Relaxed structures: YbCu4Al8

One point defect at a time was put into YbCu4Al8: Al vacancy (14-fold site); Yb-on-Cu antisite. The perfect cell has 26 atoms. Its lattice was held, and the atoms relaxed.

YbCu4Al8 (Immm), relaxed in r2SCAN:
{"group": "Immm", "cell": {"a": 5.082, "b": 8.728, "c": 8.728}, "sites": [["Al", "4g", 0, 0.3469, 0], ["Al", "4h", 0, 0.2812, 0.5], ["Al", "4i", 0, 0, 0.3471], ["Al", "4j", 0, 0.5, 0.2807], ["Cu", "8k", 0.25, 0.25, 0.25], ["Yb", "2a", 0, 0, 0]]}

YbCu4Al8 (started in Immm), relaxed in PBEsol (doubtful: it relaxed to a cell whose proportions differ from the given one's by over 8%):
{"group": "C2/m", "cell": {"a": 10.085, "b": 8.713, "c": 5.078, "beta": 120.24}, "sites": [["Al", "4g", 0, 0.3458, 0], ["Al", "4h", 0, 0.218, 0.5], ["Al", "4i", 0.154, 0.5, 0.6541], ["Al", "4i", 0.2186, 0, 0.7188], ["Cu", "4e", 0.25, 0.25, 0], ["Cu", "4f", 0.25, 0.25, 0.5], ["Yb", "2a", 0, 0, 0]]}

A neutral Al vacancy (14-fold site) in YbCu4Al8 (Immm), 26-atom cell, relaxed in r2SCAN:
25
Lattice="-4.3641 4.3641 2.5411 4.3641 4.3641 2.5411 4.3641 4.3641 -7.6232" pbc="T T T"
Al 2.47 4.361 -5.087
Al 4.336 6.341 -5.083
Cu 2.165 6.501 -3.802
Cu 6.547 10.855 -3.833
Al 4.343 7.396 -2.573
Al 1.942 8.746 -2.609
Al 4.37 10.058 -2.573
Al 1.334 4.364 -2.541
Al 0.009 6.801 -2.539
Cu 2.165 2.227 -1.28
Cu 6.528 6.53 -1.286
Cu 2.164 6.563 -1.255
Cu 2.193 10.901 -1.27
Al 0.006 3.034 0.032
Al 2.47 4.368 0.005
Al -0.021 5.696 0.032
Al 4.373 6.292 -0.002
Yb 0.004 8.728 0
Al 3.006 8.728 0
Cu 2.183 2.237 1.292
Cu 2.193 6.555 1.27
Yb -4.303 4.364 2.541
Al 1.324 4.364 2.541
Al -0.028 6.751 2.542
Al 1.942 8.71 2.609

A neutral Al vacancy (14-fold site) in YbCu4Al8 (Immm), 26-atom cell, relaxed in PBEsol (doubtful: it relaxed to a cell whose proportions differ from the given one's by over 8%):
25
Lattice="-4.3563 4.3563 2.5391 4.3563 4.3563 2.5391 4.3563 4.3563 -7.6174" pbc="T T T"
Al 2.478 4.351 -5.082
Al 4.324 6.333 -5.079
Cu 2.157 6.49 -3.802
Cu 6.531 10.835 -3.827
Al 4.336 7.374 -2.571
Al 1.935 8.732 -2.625
Al 4.36 10.047 -2.572
Al 1.342 4.356 -2.539
Al 0.009 6.797 -2.536
Cu 2.157 2.223 -1.277
Cu 2.161 6.555 -1.255
Cu 2.187 10.879 -1.27
Al 0.003 3.022 0.032
Al 2.478 4.362 0.004
Al -0.02 5.695 0.032
Al 4.366 6.272 -0.003
Yb 0.005 8.713 0
Al 2.99 8.713 0
Cu 2.175 2.234 1.288
Cu 2.187 6.546 1.27
Cu 2.161 10.871 1.255
Yb -4.296 4.356 2.539
Al 1.33 4.356 2.539
Al -0.032 6.736 2.54
Al 1.935 8.693 2.625

A neutral Yb-on-Cu antisite in YbCu4Al8 (Immm), 26-atom cell, relaxed in r2SCAN:
26
Lattice="-4.3641 4.3641 2.5411 4.3641 4.3641 2.5411 4.3641 4.3641 -7.6232" pbc="T T T"
Al 2.43 4.303 -5.099
Al 3.049 8.596 -5.13
Al 4.267 6.191 -5.009
Cu 2.182 2.182 -3.812
Cu 2.181 6.464 -3.784
Al 1.321 4.381 -2.567
Yb 4.364 4.364 -2.541
Al -0.027 6.786 -2.542
Al 4.361 7.366 -2.508
Al 1.9 8.608 -2.499
Al 4.469 10.001 -2.472
Cu 2.24 2.287 -1.379
Cu 2.182 6.546 -1.271
Cu 2.125 10.805 -1.162
Al -0.105 3.091 -0.069
Yb 0 0 0
Al 2.464 4.484 -0.042
Al 0.003 5.726 -0.033
Al 4.391 6.306 0.001
Al 3.043 8.711 0.026
Cu 2.183 6.628 1.243
Cu -2.182 2.182 1.271
Yb 2.182 2.182 1.271
Al 0.098 6.901 2.468
Al 1.315 4.496 2.589
Al 1.934 8.789 2.558

A neutral Yb-on-Cu antisite in YbCu4Al8 (Immm), 26-atom cell, relaxed in PBEsol (doubtful: it relaxed to a cell whose proportions differ from the given one's by over 8%):
26
Lattice="-4.3563 4.3563 2.5391 4.3563 4.3563 2.5391 4.3563 4.3563 -7.6174" pbc="T T T"
Al 2.43 4.297 -5.097
Al 3.032 8.588 -5.117
Al 4.264 6.177 -5.006
Cu 2.178 2.178 -3.809
Cu 2.174 6.455 -3.783
Al 1.328 4.374 -2.567
Yb 4.356 4.356 -2.539
Al -0.027 6.781 -2.544
Al 4.352 7.342 -2.504
Al 1.891 8.598 -2.496
Al 4.456 9.993 -2.482
Cu 2.236 2.284 -1.378
Cu 2.178 6.535 -1.27
Cu 2.12 10.785 -1.161
Al -0.1 3.076 -0.057
Yb 0 0 0
Al 2.465 4.471 -0.043
Al 0.005 5.727 -0.035
Al 4.383 6.288 0.005
Al 3.028 8.695 0.028
Cu 2.182 6.614 1.244
Cu -2.178 2.178 1.27
Yb 2.178 2.178 1.27
Al 0.093 6.892 2.467
Al 1.325 4.481 2.578
Al 1.927 8.772 2.558
